Relaxed structures: SnMoS4

The amount of Ta in a sheet of SnMoS4 was varied, by putting it in place of one Mo atom in cells of 36 and 24 atoms. In each cell the atoms and the in-plane lattice relaxed.

A sheet of SnMoS4, relaxed in PBEsol (GPAW):
6
Lattice="6.2107 0 0 0 3.2775 0 0 0 16.1116" pbc="T T F"
S 2.247 0 6.508
S 4.955 1.639 6.483
Sn 0.056 0 8.041
Mo 3.137 1.639 8.041
S 2.247 0 9.574
S 4.955 1.639 9.599

Ta substituting for Mo in a sheet of SnMoS4, 16.7% Ta, relaxed in PBEsol (GPAW):
36
Lattice="-6.227 9.8788 0 -6.227 -9.8788 0 0 0 16.1116" pbc="T T F"
S -7.473 -4.968 6.484
S -10.201 -3.359 6.507
S -3.974 -3.226 6.507
S -7.523 -1.684 6.486
S -1.246 -1.617 6.484
S -10.208 -0.066 6.495
S -3.97 0.021 6.511
S -7.456 1.646 6.452
S -1.246 1.646 6.484
S -3.97 3.272 6.511
S -10.208 3.359 6.495
S -7.523 4.977 6.486
Sn -6.15 -6.592 8.041
Mo -9.3 -4.98 8.041
Mo -3.094 -4.862 8.041
Sn -6.163 -3.303 8.041
Mo -9.321 -1.724 8.041
Mo -3.073 -1.606 8.041
Sn -12.377 0.006 8.041
Sn -6.187 -0.016 8.041
Ta -9.315 1.646 8.041
Mo -3.072 1.646 8.041
Sn -6.187 3.309 8.041
Sn -6.163 6.596 8.041
S -7.473 -4.968 9.598
S -10.201 -3.359 9.575
S -3.974 -3.226 9.575
S -7.523 -1.684 9.596
S -1.246 -1.617 9.598
S -10.208 -0.066 9.588
S -3.97 0.021 9.571
S -7.456 1.646 9.63
S -1.246 1.646 9.598
S -3.97 3.272 9.571
S -10.208 3.359 9.588
S -7.523 4.977 9.596

Ta substituting for Mo in a sheet of SnMoS4, 25% Ta, relaxed in PBEsol (GPAW):
24
Lattice="-6.1803 6.6704 0 -6.1803 -6.6704 0 0 0 16.1116" pbc="T T F"
S -7.412 -5.003 6.484
S -3.944 -3.281 6.5
S -7.443 -1.698 6.486
S -10.124 -0.054 6.5
S -3.944 0.027 6.513
S -7.368 1.668 6.454
S -3.944 3.308 6.513
S -7.443 5.033 6.486
Sn -6.136 -3.343 8.041
Mo -9.25 -1.726 8.041
Mo -3.07 -1.61 8.041
Sn -12.317 0.008 8.041
Sn -6.154 -0.018 8.041
Ta -9.241 1.668 8.041
Mo -3.065 1.668 8.041
Sn -6.154 3.354 8.041
S -7.412 -5.003 9.598
S -3.944 -3.281 9.582
S -7.443 -1.698 9.596
S -10.124 -0.054 9.582
S -3.944 0.027 9.569
S -7.368 1.668 9.628
S -3.944 3.308 9.569
S -7.443 5.033 9.596
